Trigonal PbRu2Se6 from first principles

This crystal was built from PbRu2O6 (P-31m) by replacing O by Se.

We optimised the atoms and lattice with plane-wave r2SCAN in our DFT code, keeping the symmetry. For comparison we relaxed it with the hybrid HSE06 (our DFT code), PBEsol (our DFT code) and the machine-learned potential MACE-MPA-0.

Computing times, on virtual CPUs of a shared AMD EPYC server
Method | k-points | One run
r2SCAN (our DFT code) | 5×5×5 | 49 s on 1 CPU
r2SCAN (VASP) | 5×5×5 | not given
PBEsol (our DFT code) | 5×5×5 | 22 s on 1 CPU
r2SCAN (our DFT code, second run) | 5×5×5 | 28 s on 1 CPU
SCAN+rVV10 (VASP) | 5×5×5 | not given
HSE06 (our DFT code) | 5×5×5 | 54 s on 4 CPUs
HISS (our DFT code) | 5×5×5 | 54 s on 4 CPUs
MACE-MPA-0 | n/a | under 1 s on 1 CPU
One run is the wall time to compute the 9-atom cell from scratch, at fixed geometry with those k-points, plus any analysis of its bands, orbitals and charges, which differs between methods.

The cell's proportions changed by 32% as it relaxed. Spin-orbit coupling is left out of the properties listed below, though the crystal holds Pb.

The crystal is trigonal, P-31m (No. 162), with a = 6.827 Å, c = 4.963 Å. Its sites are Se 6k (0, 0.3921, 0.233); Ru 2d (1/3, 2/3, 1/2); Pb 1a (0, 0, 0).

At 0 K, PBEsol finds no imaginary vibration at the zone centre, though the hybrid HISS in our DFT code finds it unstable, with imaginary vibration at the zone centre (down to 54i cm⁻¹).

Band gap (eV): r2SCAN gives 0.15, HSE06 gives 0.64, PBEsol gives 0.06
Formation energy (eV/atom): r2SCAN gives −0.322, HSE06 gives −0.352, PBEsol gives −0.280, MACE-MPA-0 gives −0.241
Volume per atom (Å³): r2SCAN gives 22.26, HSE06 gives 21.68, PBEsol gives 21.63, MACE-MPA-0 gives 23.61
Bulk modulus (GPa): r2SCAN gives 86, HSE06 gives 95, PBEsol gives 90, MACE-MPA-0 gives 63
Shear modulus (GPa): r2SCAN gives 44, HSE06 gives 54, PBEsol gives 43, MACE-MPA-0 gives 25
Debye temperature from elasticity (K): r2SCAN gives 289, HSE06 gives 318, PBEsol gives 286, MACE-MPA-0 gives 221
Highest phonon at Γ (cm⁻¹): PBEsol gives 244, MACE-MPA-0 gives 195

In VASP, r2SCAN gives a band gap of 0.00 eV. With 7×7×7 k-points in place of 5×5×5, r2SCAN gives a band gap of 0.00 eV.